Relaxed structures: Sr2HfZrP4

In Sr2HfZrP4, every Sr atom was replaced by Ca, Ba or Eu. Each began in the structure of Sr2HfZrP4, and the atoms and the lattice relaxed within its symmetry.

Sr2HfZrP4 (P2/m), relaxed in BEEF-vdW (VASP):
{"group": "P2/m", "cell": {"a": 6.801, "b": 3.924, "c": 7.259, "beta": 108.18}, "sites": [["Hf", "1f", 0, 0.5, 0.5], ["P", "2m", 0.2343, 0, 0.709], ["P", "2n", 0.2613, 0.5, 0.2899], ["Sr", "1a", 0, 0, 0], ["Sr", "1e", 0.5, 0.5, 0], ["Zr", "1g", 0.5, 0, 0.5]]}

Sr2HfZrP4 (P2/m), relaxed in r2SCAN (our DFT code):
{"group": "P2/m", "cell": {"a": 6.793, "b": 3.922, "c": 7.246, "beta": 108.21}, "sites": [["Hf", "1f", 0, 0.5, 0.5], ["P", "2m", 0.2342, 0, 0.7088], ["P", "2n", 0.2612, 0.5, 0.2901], ["Sr", "1a", 0, 0, 0], ["Sr", "1e", 0.5, 0.5, 0], ["Zr", "1g", 0.5, 0, 0.5]]}

Sr2HfZrP4 (P2/m), relaxed in HSE06 (our DFT code):
{"group": "P2/m", "cell": {"a": 6.77, "b": 3.915, "c": 7.236, "beta": 108.21}, "sites": [["Hf", "1f", 0, 0.5, 0.5], ["P", "2m", 0.2351, 0, 0.7093], ["P", "2n", 0.2619, 0.5, 0.2901], ["Sr", "1a", 0, 0, 0], ["Sr", "1e", 0.5, 0.5, 0], ["Zr", "1g", 0.5, 0, 0.5]]}

Sr2HfZrP4 (P2/m), relaxed in BLYP (SIESTA):
{"group": "P2/m", "cell": {"a": 6.925, "b": 3.997, "c": 7.346, "beta": 108.31}, "sites": [["Hf", "1f", 0, 0.5, 0.5], ["P", "2m", 0.2339, 0, 0.7081], ["P", "2n", 0.2613, 0.5, 0.2907], ["Sr", "1a", 0, 0, 0], ["Sr", "1e", 0.5, 0.5, 0], ["Zr", "1g", 0.5, 0, 0.5]]}

Ca2HfZrP4 (P2/m), relaxed in PBEsol (our DFT code):
{"group": "P2/m", "cell": {"a": 6.57, "b": 3.788, "c": 6.883, "beta": 108.49}, "sites": [["Ca", "1a", 0, 0, 0], ["Ca", "1e", 0.5, 0.5, 0], ["Hf", "1f", 0, 0.5, 0.5], ["P", "2m", 0.2396, 0, 0.7243], ["P", "2n", 0.2563, 0.5, 0.2746], ["Zr", "1g", 0.5, 0, 0.5]]}

Ca2HfZrP4 (P2/m), relaxed in BEEF-vdW (VASP):
{"group": "P2/m", "cell": {"a": 6.668, "b": 3.846, "c": 6.979, "beta": 108.54}, "sites": [["Ca", "1a", 0, 0, 0], ["Ca", "1e", 0.5, 0.5, 0], ["Hf", "1f", 0, 0.5, 0.5], ["P", "2m", 0.2389, 0, 0.7226], ["P", "2n", 0.2567, 0.5, 0.2763], ["Zr", "1g", 0.5, 0, 0.5]]}

Ba2HfZrP4 (P2/m), relaxed in BEEF-vdW (VASP):
{"group": "P2/m", "cell": {"a": 6.899, "b": 3.978, "c": 7.588, "beta": 107.6}, "sites": [["Ba", "1a", 0, 0, 0], ["Ba", "1e", 0.5, 0.5, 0], ["Hf", "1f", 0, 0.5, 0.5], ["P", "2m", 0.2299, 0, 0.6959], ["P", "2n", 0.2656, 0.5, 0.3031], ["Zr", "1g", 0.5, 0, 0.5]]}

Ba2HfZrP4 (P2/m), relaxed in r2SCAN (our DFT code):
{"group": "P2/m", "cell": {"a": 6.895, "b": 3.978, "c": 7.588, "beta": 107.61}, "sites": [["Ba", "1a", 0, 0, 0], ["Ba", "1e", 0.5, 0.5, 0], ["Hf", "1f", 0, 0.5, 0.5], ["P", "2m", 0.2296, 0, 0.6954], ["P", "2n", 0.2657, 0.5, 0.3036], ["Zr", "1g", 0.5, 0, 0.5]]}

Ba2HfZrP4 (P2/m), relaxed in HSE06 (our DFT code):
{"group": "P2/m", "cell": {"a": 6.872, "b": 3.974, "c": 7.56, "beta": 107.68}, "sites": [["Ba", "1a", 0, 0, 0], ["Ba", "1e", 0.5, 0.5, 0], ["Hf", "1f", 0, 0.5, 0.5], ["P", "2m", 0.2307, 0, 0.6963], ["P", "2n", 0.2662, 0.5, 0.303], ["Zr", "1g", 0.5, 0, 0.5]]}

Ba2HfZrP4 (P2/m), relaxed in BLYP (SIESTA):
{"group": "P2/m", "cell": {"a": 7.06, "b": 4.073, "c": 7.677, "beta": 107.83}, "sites": [["Ba", "1a", 0, 0, 0], ["Ba", "1e", 0.5, 0.5, 0], ["Hf", "1f", 0, 0.5, 0.5], ["P", "2m", 0.2291, 0, 0.6942], ["P", "2n", 0.2659, 0.5, 0.3047], ["Zr", "1g", 0.5, 0, 0.5]]}

Eu2HfZrP4 (P2/m), spin-polarized, not the ground state, relaxed in r2SCAN (our DFT code):
{"group": "P2/m", "cell": {"a": 6.723, "b": 3.882, "c": 6.971, "beta": 108.76}, "sites": [["Eu", "1a", 0, 0, 0], ["Eu", "1e", 0.5, 0.5, 0], ["Hf", "1f", 0, 0.5, 0.5], ["P", "2m", 0.238, 0, 0.7206], ["P", "2n", 0.2571, 0.5, 0.2779], ["Zr", "1g", 0.5, 0, 0.5]]}

Eu2HfZrP4 (P2/m), spin-polarized, not the ground state, relaxed in HSE06 (our DFT code):
{"group": "P2/m", "cell": {"a": 6.727, "b": 3.886, "c": 7.084, "beta": 108.47}, "sites": [["Eu", "1a", 0, 0, 0], ["Eu", "1e", 0.5, 0.5, 0], ["Hf", "1f", 0, 0.5, 0.5], ["P", "2m", 0.2372, 0, 0.7156], ["P", "2n", 0.2596, 0.5, 0.2834], ["Zr", "1g", 0.5, 0, 0.5]]}

Ca2HfZrP4 (P2/m), held on the lattice of Sr2HfZrP4, relaxed in PBEsol (our DFT code):
{"group": "P2/m", "cell": {"a": 6.695, "b": 3.86, "c": 7.167, "beta": 108.08}, "sites": [["Ca", "1a", 0, 0, 0], ["Ca", "1e", 0.5, 0.5, 0], ["Hf", "1f", 0, 0.5, 0.5], ["P", "2m", 0.2376, 0, 0.7188], ["P", "2n", 0.258, 0.5, 0.2802], ["Zr", "1g", 0.5, 0, 0.5]]}

Ca2HfZrP4 (P2/m), held on the lattice of Sr2HfZrP4, relaxed in BEEF-vdW (VASP):
{"group": "P2/m", "cell": {"a": 6.801, "b": 3.924, "c": 7.258, "beta": 108.18}, "sites": [["Ca", "1a", 0, 0, 0], ["Ca", "1e", 0.5, 0.5, 0], ["Hf", "1f", 0, 0.5, 0.5], ["P", "2m", 0.2368, 0, 0.7171], ["P", "2n", 0.2583, 0.5, 0.2817], ["Zr", "1g", 0.5, 0, 0.5]]}

Ca2HfZrP4 (P2/m), held on the lattice of Sr2HfZrP4, relaxed in r2SCAN (our DFT code):
{"group": "P2/m", "cell": {"a": 6.794, "b": 3.922, "c": 7.244, "beta": 108.22}, "sites": [["Ca", "1a", 0, 0, 0], ["Ca", "1e", 0.5, 0.5, 0], ["Hf", "1f", 0, 0.5, 0.5], ["P", "2m", 0.2368, 0, 0.7171], ["P", "2n", 0.2583, 0.5, 0.2818], ["Zr", "1g", 0.5, 0, 0.5]]}

Ca2HfZrP4 (P2/m), held on the lattice of Sr2HfZrP4, relaxed in HSE06 (our DFT code):
{"group": "P2/m", "cell": {"a": 6.771, "b": 3.915, "c": 7.235, "beta": 108.21}, "sites": [["Ca", "1a", 0, 0, 0], ["Ca", "1e", 0.5, 0.5, 0], ["Hf", "1f", 0, 0.5, 0.5], ["P", "2m", 0.2376, 0, 0.717], ["P", "2n", 0.2592, 0.5, 0.2823], ["Zr", "1g", 0.5, 0, 0.5]]}
